Crystal record: TaWRu (P3m1)

TaWRu was built from TaWMo (P3m1; itself made from W by substitution) by replacing Mo by Ru.

We optimised the atoms and lattice with plane-wave PBE in VASP, keeping the symmetry. For comparison we relaxed it with the machine-learned potential PET-OMat-S.

Computing times, on virtual CPUs of a shared server
Method | k-points | One run
PBE (VASP) | 14×14×6 | 70 s on 1 CPU
r2SCAN (VASP) | 14×14×6 | 4.9 min on 1 CPU
PET-OMat-S | n/a | under 1 s on 1 CPU
One run is the wall time to compute the 3-atom cell from scratch, at fixed geometry with those k-points, plus any analysis of its bands, orbitals and charges, which differs between methods.

A machine-learned potential finds that this structure, once disturbed, distorts and gains at least 176 meV per atom. The density of states is a broadened average over interpolated bands, and can be 20% or more from the value at the Fermi level itself. The Fermi velocity is from interpolated bands, which at times puts it 10 to 20% too low.

Property | Method and value
Formation energy (eV/atom) | PBE gives 0.149, PET-OMat-S gives 0.166
Volume per atom (Å³) | PBE gives 16.24, PET-OMat-S gives 16.25
Density of states at E_F (states/eV per atom) | PBE gives 0.98
Mean Fermi velocity (10⁵ m/s) | PBE gives 4.4

It has no band gap in PBE, and the states at the Fermi level are mainly Ta d, Ru d and W d.

At 0 K, PET-OMat-S finds it unstable, with imaginary vibration at the zone centre (down to 31i cm⁻¹). In PBE it is unstable against its elements.

data_TaWRu
_symmetry_space_group_name_H-M 'P3m1'
_symmetry_Int_Tables_number 156
_cell_length_a 2.848
_cell_length_b 2.848
_cell_length_c 6.935
_cell_angle_alpha 90
_cell_angle_beta 90
_cell_angle_gamma 120
loop_
_atom_site_label
_atom_site_fract_x
_atom_site_fract_y
_atom_site_fract_z
Ru1 0 0 0.0072
Ta1 0.6667 0.3333 0.6762
W1 0.3333 0.6667 0.3166